Relaxed structures: TaHf2NbGe4

Biaxial strain was applied to TaHf2NbGe4 in the (001) plane. Positive strain is tensile. Indices refer to the conventional cell of the ordered crystal (Pmmm). The atoms and the rest of the lattice relaxed, so that the only stress is the imposed one.

TaHf2NbGe4 (Pmmm), -1.2% biaxial strain in the (001) plane, relaxed in PBEsol (GPAW):
{"group": "Pmmm", "cell": {"a": 3.703, "b": 4.767, "c": 7.752}, "sites": [["Ge", "2q", 0, 0, 0.2562], ["Ge", "2t", 0.5, 0.5, 0.2558], ["Hf", "1b", 0.5, 0, 0], ["Hf", "1e", 0, 0.5, 0], ["Nb", "1g", 0, 0.5, 0.5], ["Ta", "1d", 0.5, 0, 0.5]]}

TaHf2NbGe4 (Pmmm), +1.2% biaxial strain in the (001) plane, relaxed in PBEsol (GPAW):
{"group": "Pmmm", "cell": {"a": 3.793, "b": 4.882, "c": 7.565}, "sites": [["Ge", "2q", 0, 0, 0.2564], ["Ge", "2t", 0.5, 0.5, 0.2559], ["Hf", "1b", 0.5, 0, 0], ["Hf", "1e", 0, 0.5, 0], ["Nb", "1g", 0, 0.5, 0.5], ["Ta", "1d", 0.5, 0, 0.5]]}

TaHf2NbGe4 (Pmmm), +2.4% biaxial strain in the (001) plane, relaxed in PBEsol (GPAW):
{"group": "Pmmm", "cell": {"a": 3.838, "b": 4.94, "c": 7.479}, "sites": [["Ge", "2q", 0, 0, 0.2563], ["Ge", "2t", 0.5, 0.5, 0.2558], ["Hf", "1b", 0.5, 0, 0], ["Hf", "1e", 0, 0.5, 0], ["Nb", "1g", 0, 0.5, 0.5], ["Ta", "1d", 0.5, 0, 0.5]]}

TaHf2NbGe4 (Pmmm), +2.4% biaxial strain in the (001) plane, other dimensions held, relaxed in PBEsol (GPAW):
{"group": "Pmmm", "cell": {"a": 3.838, "b": 4.94, "c": 7.655}, "sites": [["Ge", "2q", 0, 0, 0.2571], ["Ge", "2t", 0.5, 0.5, 0.2564], ["Hf", "1b", 0.5, 0, 0], ["Hf", "1e", 0, 0.5, 0], ["Nb", "1g", 0, 0.5, 0.5], ["Ta", "1d", 0.5, 0, 0.5]]}
